Relaxed structures: WCo2

Hydrostatic pressure was applied to WCo2. The atoms and the lattice relaxed at each pressure.

WCo2 (C2/m), relaxed in r2SCAN:
{"group": "C2/m", "cell": {"a": 8.092, "b": 3.586, "c": 5.144, "beta": 107.31}, "sites": [["Co", "2a", 0, 0, 0], ["Co", "2c", 0, 0, 0.5], ["Co", "4i", 0.1685, 0.5, 0.3278], ["W", "4i", 0.1545, 0.5, 0.8064]]}

WCo2 (C2/m), relaxed in HSE06:
{"group": "C2/m", "cell": {"a": 8.074, "b": 3.567, "c": 5.112, "beta": 107.32}, "sites": [["Co", "2a", 0, 0, 0], ["Co", "2c", 0, 0, 0.5], ["Co", "4i", 0.1669, 0.5, 0.3233], ["W", "4i", 0.1536, 0.5, 0.8045]]}

WCo2 (C2/m), relaxed in HISS:
{"group": "C2/m", "cell": {"a": 8.019, "b": 3.566, "c": 5.076, "beta": 106.76}, "sites": [["Co", "2a", 0, 0, 0], ["Co", "2c", 0, 0, 0.5], ["Co", "4i", 0.1655, 0.5, 0.3196], ["W", "4i", 0.1529, 0.5, 0.8034]]}

WCo2 (C2/m), at 3 GPa, relaxed in r2SCAN:
{"group": "C2/m", "cell": {"a": 8.066, "b": 3.574, "c": 5.127, "beta": 107.31}, "sites": [["Co", "2a", 0, 0, 0], ["Co", "2c", 0, 0, 0.5], ["Co", "4i", 0.1686, 0.5, 0.328], ["W", "4i", 0.1545, 0.5, 0.8065]]}

WCo2 (C2/m), at 3 GPa, relaxed in PBEsol:
{"group": "C2/m", "cell": {"a": 8.033, "b": 3.573, "c": 5.107, "beta": 107.29}, "sites": [["Co", "2a", 0, 0, 0], ["Co", "2c", 0, 0, 0.5], ["Co", "4i", 0.1688, 0.5, 0.3284], ["W", "4i", 0.1546, 0.5, 0.807]]}

WCo2 (C2/m), at 3 GPa, relaxed in HSE06:
{"group": "C2/m", "cell": {"a": 8.048, "b": 3.555, "c": 5.097, "beta": 107.3}, "sites": [["Co", "2a", 0, 0, 0], ["Co", "2c", 0, 0, 0.5], ["Co", "4i", 0.167, 0.5, 0.3237], ["W", "4i", 0.1537, 0.5, 0.8047]]}

WCo2 (C2/m), at 3 GPa, relaxed in HISS:
{"group": "C2/m", "cell": {"a": 7.996, "b": 3.555, "c": 5.061, "beta": 106.81}, "sites": [["Co", "2a", 0, 0, 0], ["Co", "2c", 0, 0, 0.5], ["Co", "4i", 0.1656, 0.5, 0.32], ["W", "4i", 0.153, 0.5, 0.8036]]}

WCo2 (C2/m), at 6 GPa, relaxed in r2SCAN:
{"group": "C2/m", "cell": {"a": 8.04, "b": 3.564, "c": 5.11, "beta": 107.3}, "sites": [["Co", "2a", 0, 0, 0], ["Co", "2c", 0, 0, 0.5], ["Co", "4i", 0.1686, 0.5, 0.3281], ["W", "4i", 0.1545, 0.5, 0.8067]]}

WCo2 (C2/m), at 6 GPa, relaxed in PBEsol:
{"group": "C2/m", "cell": {"a": 8.009, "b": 3.562, "c": 5.091, "beta": 107.29}, "sites": [["Co", "2a", 0, 0, 0], ["Co", "2c", 0, 0, 0.5], ["Co", "4i", 0.1688, 0.5, 0.3285], ["W", "4i", 0.1546, 0.5, 0.8072]]}

WCo2 (C2/m), at 6 GPa, relaxed in HSE06:
{"group": "C2/m", "cell": {"a": 8.025, "b": 3.544, "c": 5.082, "beta": 107.32}, "sites": [["Co", "2a", 0, 0, 0], ["Co", "2c", 0, 0, 0.5], ["Co", "4i", 0.1671, 0.5, 0.324], ["W", "4i", 0.1537, 0.5, 0.8048]]}

WCo2 (C2/m), at 6 GPa, relaxed in HISS:
{"group": "C2/m", "cell": {"a": 7.975, "b": 3.543, "c": 5.048, "beta": 106.85}, "sites": [["Co", "2a", 0, 0, 0], ["Co", "2c", 0, 0, 0.5], ["Co", "4i", 0.1657, 0.5, 0.3205], ["W", "4i", 0.1531, 0.5, 0.8037]]}

WCo2 (C2/m), at 12 GPa, relaxed in r2SCAN:
{"group": "C2/m", "cell": {"a": 7.993, "b": 3.543, "c": 5.08, "beta": 107.3}, "sites": [["Co", "2a", 0, 0, 0], ["Co", "2c", 0, 0, 0.5], ["Co", "4i", 0.1687, 0.5, 0.3284], ["W", "4i", 0.1546, 0.5, 0.807]]}

WCo2 (C2/m), at 12 GPa, relaxed in PBEsol:
{"group": "C2/m", "cell": {"a": 7.963, "b": 3.542, "c": 5.06, "beta": 107.3}, "sites": [["Co", "2a", 0, 0, 0], ["Co", "2c", 0, 0, 0.5], ["Co", "4i", 0.1689, 0.5, 0.3288], ["W", "4i", 0.1546, 0.5, 0.8075]]}

WCo2 (C2/m), at 12 GPa, relaxed in HSE06:
{"group": "C2/m", "cell": {"a": 7.98, "b": 3.523, "c": 5.053, "beta": 107.32}, "sites": [["Co", "2a", 0, 0, 0], ["Co", "2c", 0, 0, 0.5], ["Co", "4i", 0.1673, 0.5, 0.3245], ["W", "4i", 0.1538, 0.5, 0.805]]}

WCo2 (C2/m), at 12 GPa, relaxed in HISS:
{"group": "C2/m", "cell": {"a": 7.935, "b": 3.521, "c": 5.023, "beta": 106.9}, "sites": [["Co", "2a", 0, 0, 0], ["Co", "2c", 0, 0, 0.5], ["Co", "4i", 0.1659, 0.5, 0.3213], ["W", "4i", 0.1533, 0.5, 0.804]]}
